Relaxed structures: Ti2AlC

In Ti2AlC, every Ti atom was replaced by Mo or W. Each began in the structure of Ti2AlC, and the atoms and the lattice relaxed within its symmetry.

Mo2AlC (P63/mmc), relaxed in r2SCAN (our DFT code):
{"group": "P6_3/mmc", "cell": {"a": 3.006, "c": 13.485}, "sites": [["Al", "2c", "1/3", "2/3", 0.25], ["C", "2a", 0, 0, 0], ["Mo", "4f", "1/3", "2/3", 0.5895]]}

Mo2AlC (P63/mmc), relaxed in LDA (GPAW):
{"group": "P6_3/mmc", "cell": {"a": 2.972, "c": 13.331}, "sites": [["Al", "2c", "1/3", "2/3", 0.25], ["C", "2a", 0, 0, 0], ["Mo", "4f", "1/3", "2/3", 0.5892]]}

Mo2AlC (P63/mmc), relaxed in r2SCAN+SOC (our DFT code):
{"group": "P6_3/mmc", "cell": {"a": 3.006, "c": 13.486}, "sites": [["Al", "2c", "1/3", "2/3", 0.25], ["C", "2a", 0, 0, 0], ["Mo", "4f", "1/3", "2/3", 0.5895]]}

Mo2AlC (P63/mmc), relaxed in TM (VASP):
{"group": "P6_3/mmc", "cell": {"a": 2.994, "c": 13.498}, "sites": [["Al", "2c", "1/3", "2/3", 0.25], ["C", "2a", 0, 0, 0], ["Mo", "4f", "1/3", "2/3", 0.5896]]}

Mo2AlC (P63/mmc), relaxed in HSE06 (our DFT code):
{"group": "P6_3/mmc", "cell": {"a": 3.0, "c": 13.371}, "sites": [["Al", "2c", "1/3", "2/3", 0.25], ["C", "2a", 0, 0, 0], ["Mo", "4f", "1/3", "2/3", 0.5884]]}

W2AlC (P63/mmc), relaxed in LDA (GPAW):
{"group": "P6_3/mmc", "cell": {"a": 2.957, "c": 13.518}, "sites": [["Al", "2c", "1/3", "2/3", 0.25], ["C", "2a", 0, 0, 0], ["W", "4f", "1/3", "2/3", 0.5905]]}

W2AlC (P63/mmc), relaxed in r2SCAN+SOC (our DFT code):
{"group": "P6_3/mmc", "cell": {"a": 2.936, "c": 13.988}, "sites": [["Al", "2c", "1/3", "2/3", 0.25], ["C", "2a", 0, 0, 0], ["W", "4f", "1/3", "2/3", 0.593]]}

W2AlC (P63/mmc), relaxed in TM (VASP):
{"group": "P6_3/mmc", "cell": {"a": 2.948, "c": 13.851}, "sites": [["Al", "2c", "1/3", "2/3", 0.25], ["C", "2a", 0, 0, 0], ["W", "4f", "1/3", "2/3", 0.5923]]}

W2AlC (P63/mmc), held on the lattice of Ti2AlC, relaxed in r2SCAN (our DFT code):
{"group": "P6_3/mmc", "cell": {"a": 3.055, "c": 13.717}, "sites": [["Al", "2c", "1/3", "2/3", 0.25], ["C", "2a", 0, 0, 0], ["W", "4f", "1/3", "2/3", 0.5882]]}

W2AlC (P63/mmc), held on the lattice of Ti2AlC, relaxed in PBEsol (our DFT code):
{"group": "P6_3/mmc", "cell": {"a": 3.038, "c": 13.635}, "sites": [["Al", "2c", "1/3", "2/3", 0.25], ["C", "2a", 0, 0, 0], ["W", "4f", "1/3", "2/3", 0.5882]]}

W2AlC (P63/mmc), held on the lattice of Ti2AlC, relaxed in LDA (GPAW):
{"group": "P6_3/mmc", "cell": {"a": 3.016, "c": 13.514}, "sites": [["Al", "2c", "1/3", "2/3", 0.25], ["C", "2a", 0, 0, 0], ["W", "4f", "1/3", "2/3", 0.5883]]}

W2AlC (P63/mmc), held on the lattice of Ti2AlC, relaxed in r2SCAN+SOC (our DFT code):
{"group": "P6_3/mmc", "cell": {"a": 3.055, "c": 13.717}, "sites": [["Al", "2c", "1/3", "2/3", 0.25], ["C", "2a", 0, 0, 0], ["W", "4f", "1/3", "2/3", 0.5882]]}

W2AlC (P63/mmc), held on the lattice of Ti2AlC, relaxed in TM (VASP):
{"group": "P6_3/mmc", "cell": {"a": 3.047, "c": 13.663}, "sites": [["Al", "2c", "1/3", "2/3", 0.25], ["C", "2a", 0, 0, 0], ["W", "4f", "1/3", "2/3", 0.5884]]}

W2AlC (P63/mmc), held on the lattice of Ti2AlC, relaxed in HSE06 (our DFT code):
{"group": "P6_3/mmc", "cell": {"a": 3.044, "c": 13.649}, "sites": [["Al", "2c", "1/3", "2/3", 0.25], ["C", "2a", 0, 0, 0], ["W", "4f", "1/3", "2/3", 0.5876]]}
